Relaxed structures: Ba3SiSe5

In Ba3SiSe5, every Si atom was replaced by Ti, V or Ge. Each began in the structure of Ba3SiSe5, and the atoms and the lattice relaxed within its symmetry.

Ba3TiSe5 (I4/mcm), relaxed in PBEsol:
{"group": "I4/mcm", "cell": {"a": 8.614, "c": 14.281}, "sites": [["Ba", "4a", 0, 0, 0.25], ["Ba", "8h", 0.1568, 0.3432, 0.5], ["Se", "4c", 0, 0, 0], ["Se", "16l", 0.1537, 0.3463, 0.1507], ["Ti", "4b", 0, 0.5, 0.25]]}

Ba3VSe5 (I4/mcm), spin-polarized, relaxed in PBEsol:
{"group": "I4/mcm", "cell": {"a": 8.621, "c": 14.004}, "sites": [["Ba", "4a", 0, 0, 0.25], ["Ba", "8h", 0.1577, 0.3423, 0.5], ["Se", "4c", 0, 0, 0], ["Se", "16l", 0.1508, 0.3492, 0.1513], ["V", "4b", 0, 0.5, 0.25]]}

Ba3GeSe5 (I4/mcm), relaxed in PBEsol:
{"group": "I4/mcm", "cell": {"a": 8.601, "c": 14.369}, "sites": [["Ba", "4a", 0, 0, 0.25], ["Ba", "8h", 0.1591, 0.3409, 0.5], ["Ge", "4b", 0, 0.5, 0.25], ["Se", "4c", 0, 0, 0], ["Se", "16l", 0.1502, 0.3498, 0.1487]]}

Ba3TiSe5 (I4/mcm), held on the lattice of Ba3SiSe5, relaxed in r2SCAN:
{"group": "I4/mcm", "cell": {"a": 8.8, "c": 14.192}, "sites": [["Ba", "4a", 0, 0, 0.25], ["Ba", "8h", 0.1587, 0.3413, 0.5], ["Se", "4c", 0, 0, 0], ["Se", "16l", 0.1512, 0.3488, 0.1506], ["Ti", "4b", 0, 0.5, 0.25]]}

Ba3TiSe5 (I4/mcm), held on the lattice of Ba3SiSe5, relaxed in PBEsol:
{"group": "I4/mcm", "cell": {"a": 8.622, "c": 14.056}, "sites": [["Ba", "4a", 0, 0, 0.25], ["Ba", "8h", 0.156, 0.344, 0.5], ["Se", "4c", 0, 0, 0], ["Se", "16l", 0.154, 0.346, 0.1504], ["Ti", "4b", 0, 0.5, 0.25]]}
